Relaxed structures: Ce2PdIn8

A uniaxial stress strained Ce2PdIn8 along [100]. Positive strain is tensile. The atoms and the rest of the lattice relaxed, so that the only stress is the imposed one.

Ce2PdIn8 (P4/mmm), spin-polarized, relaxed in PBEsol (VASP):
{"group": "P4/mmm", "cell": {"a": 4.653, "c": 12.024}, "sites": [["Ce", "2g", 0, 0, 0.3089], ["In", "2e", 0, 0.5, 0.5], ["In", "2h", 0.5, 0.5, 0.3093], ["In", "4i", 0, 0.5, 0.1249], ["Pd", "1a", 0, 0, 0]]}

Ce2PdIn8 (P4/mmm), -3% uniaxial strain along [100], spin-polarized, relaxed in PBEsol (VASP):
{"group": "Pmmm", "cell": {"a": 4.513, "b": 4.681, "c": 12.155}, "sites": [["Ce", "2q", 0, 0, 0.309], ["In", "1d", 0.5, 0, 0.5], ["In", "1g", 0, 0.5, 0.5], ["In", "2r", 0, 0.5, 0.1241], ["In", "2s", 0.5, 0, 0.1255], ["In", "2t", 0.5, 0.5, 0.3097], ["Pd", "1a", 0, 0, 0]]}

Ce2PdIn8 (P4/mmm), -1.5% uniaxial strain along [100], spin-polarized, relaxed in PBEsol (VASP):
{"group": "Pmmm", "cell": {"a": 4.583, "b": 4.666, "c": 12.086}, "sites": [["Ce", "2q", 0, 0, 0.3089], ["In", "1d", 0.5, 0, 0.5], ["In", "1g", 0, 0.5, 0.5], ["In", "2r", 0, 0.5, 0.1245], ["In", "2s", 0.5, 0, 0.1251], ["In", "2t", 0.5, 0.5, 0.3094], ["Pd", "1a", 0, 0, 0]]}

Ce2PdIn8 (P4/mmm), +1.5% uniaxial strain along [100], spin-polarized, relaxed in PBEsol (VASP):
{"group": "Pmmm", "cell": {"a": 4.64, "b": 4.723, "c": 11.971}, "sites": [["Ce", "2q", 0, 0, 0.3089], ["In", "1d", 0.5, 0, 0.5], ["In", "1g", 0, 0.5, 0.5], ["In", "2r", 0, 0.5, 0.1247], ["In", "2s", 0.5, 0, 0.1252], ["In", "2t", 0.5, 0.5, 0.3092], ["Pd", "1a", 0, 0, 0]]}

Ce2PdIn8 (P4/mmm), +3% uniaxial strain along [100], spin-polarized, relaxed in PBEsol (VASP):
{"group": "Pmmm", "cell": {"a": 4.629, "b": 4.792, "c": 11.923}, "sites": [["Ce", "2q", 0, 0, 0.309], ["In", "1d", 0.5, 0, 0.5], ["In", "1g", 0, 0.5, 0.5], ["In", "2r", 0, 0.5, 0.1246], ["In", "2s", 0.5, 0, 0.1254], ["In", "2t", 0.5, 0.5, 0.3093], ["Pd", "1a", 0, 0, 0]]}

Ce2PdIn8 (P4/mmm), +3% uniaxial strain along [100], other dimensions held, spin-polarized, relaxed in PBEsol (VASP):
{"group": "Pmmm", "cell": {"a": 4.653, "b": 4.792, "c": 12.024}, "sites": [["Ce", "2q", 0, 0, 0.3086], ["In", "1d", 0.5, 0, 0.5], ["In", "1g", 0, 0.5, 0.5], ["In", "2r", 0, 0.5, 0.1242], ["In", "2s", 0.5, 0, 0.125], ["In", "2t", 0.5, 0.5, 0.3091], ["Pd", "1a", 0, 0, 0]]}
